Cd2PbGeP4 (I-4)

This crystal was modelled from CdGeP2 (I-42d) by replacing 50% of the Ge by Pb in an ordered pattern.

Method
We optimised the atoms and lattice with plane-wave r2SCAN in VASP, keeping the symmetry. For comparison we relaxed it with the hybrid HSE06 (VASP) and PBEsol (GPAW).

Computing times, on virtual CPUs of a shared AMD EPYC server
Method | k-points | One run
r2SCAN (VASP) | 6×6×6 | not given
r2SCAN (GPAW) | 6×6×6 | 14 min on 8 CPUs
PBEsol (GPAW) | 6×6×6 | 4.3 min on 2 CPUs
MS2 (VASP) | 6×6×6 | not given
MS-PBEl (VASP) | 6×6×6 | not given
HSEsol (VASP) | 3×3×3 | not given
HSE06 (VASP) | 3×3×3 | not given
One run is the wall time to compute the 8-atom cell from scratch, at fixed geometry with those k-points, plus any analysis of its bands, orbitals and charges, which differs between methods. Semilocal runs correct the energies, forces and stresses of HSE06 (VASP) for a coarse k-mesh, and a single run's time leaves them out.

Spin-orbit coupling is left out of the properties listed below, though the crystal holds Pb. The formation energy's elemental references include orthorhombic P. The HSE06 k-mesh is coarse, which can put its gap about 0.1 eV off.

Structure
The crystal is tetragonal (I-4). Its primitive cell in JSON:
{"lattice_angstrom": [[-2.9396, 2.9396, 5.7192], [2.9396, -2.9396, 5.7192], [2.9396, 2.9396, -5.7192]], "species": ["P", "P", "P", "P", "Pb", "Ge", "Cd", "Cd"], "fractional": [[0.6199, 0.6119, 0.4636], [0.3881, 0.8516, 0.008], [0.1484, 0.1563, 0.5364], [0.8437, 0.3801, 0.992], [0.25, 0.75, 0.5], [0.5, 0.5, 0.0], [0.75, 0.25, 0.5], [0.0, 0.0, 0.0]]}

Properties
Property | Method and value
Band gap (eV) | r2SCAN gives 0.45, HSE06 gives 0.89, PBEsol gives 0.16
Formation energy (eV/atom) | r2SCAN gives −0.068, HSE06 gives −0.041, PBEsol gives 0.003
Volume per atom (Å³) | r2SCAN gives 24.71, HSE06 gives 24.64, PBEsol gives 24.21
Bulk modulus (GPa) | r2SCAN gives 64, PBEsol gives 66
Harmonic-mean electron mass (m_e) | r2SCAN gives 0.044
Harmonic-mean hole mass (m_e) | r2SCAN gives 0.17

In r2SCAN the gap is direct; the valence edge is mainly P p.

Stability
At 0 K, PBEsol finds no imaginary vibration at the zone centre. Its r2SCAN energy of mixing from CdGeP2 and CdPbP2 in the I-42d structure is +5 meV/atom.